Trigonal NiPd7Al8 from first principles

NiPd7Al8 was built from PdAl (P213) by replacing 12.5% of the Pd by Ni in an ordered pattern.

Method
We optimised the atoms and lattice with plane-wave r2SCAN in VASP, keeping the symmetry. For comparison we relaxed it with the machine-learned potential MACE-MPA-0.

Computing times, on virtual CPUs of a shared AMD EPYC server
Method | k-points | One run
r2SCAN (VASP) | 7×7×7 | not given
r2SCAN (GPAW) | 7×7×7 | 21 min on 8 CPUs
MACE-MPA-0 | n/a | under 1 s on 1 CPU
One run is the wall time to compute the 16-atom cell from scratch, at fixed geometry with those k-points, plus any analysis of its bands, orbitals and charges, which differs between methods.

The properties listed below are for a state with no moment on Ni. The density of states is a broadened average over interpolated bands, and can be 20% or more from the value at the Fermi level itself.

Structure
data_NiPd7Al8
_symmetry_space_group_name_H-M 'R3'
_symmetry_Int_Tables_number 146
_cell_length_a 6.849
_cell_length_b 6.849
_cell_length_c 16.682
_cell_angle_alpha 90
_cell_angle_beta 90
_cell_angle_gamma 120
loop_
_atom_site_label
_atom_site_fract_x
_atom_site_fract_y
_atom_site_fract_z
Al1 0 0 0.8
Al2 0 0 0.298
Al3 0.2244 0.2653 0.0653
Al4 0.0547 0.6214 0.2346
Ni1 0 0 0.9485
Pd1 0 0 0.4497
Pd2 0.4314 0.0685 0.0169
Pd3 0.2661 0.0305 0.1845

Properties
Method | Formation energy (eV/atom) | Volume per atom (Å³) | Bulk modulus (GPa) | Density of states within 0.4 eV of E_F (states/eV per atom)
r2SCAN | −0.891 | 14.12 | n/a | 0.29
MACE-MPA-0 | −0.873 | 14.36 | 140 | n/a

It has no band gap in r2SCAN, and the states at the Fermi level are mainly Pd d and Pd p. The force field EAM disagrees on the volume per atom, giving 15.88 Å³. RPA@r2SCAN in the program VASP has no result, as it didn't converge within the allowed steps.

Stability
At 0 K, MACE-MPA-0 finds no imaginary vibration at the zone centre. Its r2SCAN energy of mixing from PdAl and NiAl in the P213 structure is +12 meV/atom.